Crystal record: RbYTl2I6 (R3)

This crystal was built from RbYIn2I6 (R3) by replacing In by Tl.

How was it computed?
The geometry is from r2SCAN (VASP, 450 eV cutoff) under symmetry constraints. Values from the hybrid HSE06 (VASP) and PBEsol (GPAW) follow a separate relaxation.

Computing times, on virtual CPUs of a shared Intel Xeon server
Method | k-points | One run
r2SCAN (VASP) | 3×3×3 | not given
PBEsol (GPAW) | 3×3×3 | 2.6 min on 2 CPUs
DD-RSH-CAM (VASP) | 2×2×2 | not given
HSE06 (VASP) | 2×2×2 | not given
One run is the wall time to compute the 10-atom cell from scratch, at fixed geometry with those k-points, plus any analysis of its bands, orbitals and charges, which differs between methods. One run of DD-RSH-CAM (VASP) leaves out the run for its permittivity. Semilocal runs correct the energies, forces and stresses of HSE06 (VASP) for a coarse k-mesh, and a single run's time leaves them out.

Spin-orbit coupling is left out of the properties listed below, though the crystal holds I and Tl. The formation energy's elemental references include the I2 molecule. The HSE06 k-mesh is coarse, which can put its gap about 0.05 eV off.

Where are the atoms?
The crystal is trigonal (R3). Its primitive cell in JSON:
{"lattice_angstrom": [[4.3401, 2.5057, 7.4895], [-4.3401, 2.5057, 7.4895], [0.0, -5.0115, 7.4895]], "species": ["Rb", "Y", "Tl", "Tl", "I", "I", "I", "I", "I", "I"], "fractional": [[0.9999, 0.9999, 0.9999], [0.51, 0.51, 0.51], [0.7081, 0.7081, 0.7081], [0.1939, 0.1939, 0.1939], [0.3182, 0.8743, 0.5882], [0.8743, 0.5882, 0.3182], [0.5882, 0.3182, 0.8743], [0.7405, 0.1599, 0.4054], [0.1599, 0.4054, 0.7405], [0.4054, 0.7405, 0.1599]]}

What does the calculation predict?
Band gap (eV): r2SCAN gives 3.43, HSE06 gives 4.00, PBEsol gives 2.77
Formation energy (eV/atom): r2SCAN gives −1.441, HSE06 gives −1.351, PBEsol gives −1.283
Volume per atom (Å³): r2SCAN gives 48.87, HSE06 gives 49.93, PBEsol gives 46.19
Bulk modulus (GPa): r2SCAN gives 12, PBEsol gives 12

In r2SCAN the gap is nearly direct; the valence edge is mainly I p and Tl s; the conduction edge is mainly Y d.

What is known of its stability?
At 0 K, PBEsol finds no imaginary vibration at the zone centre.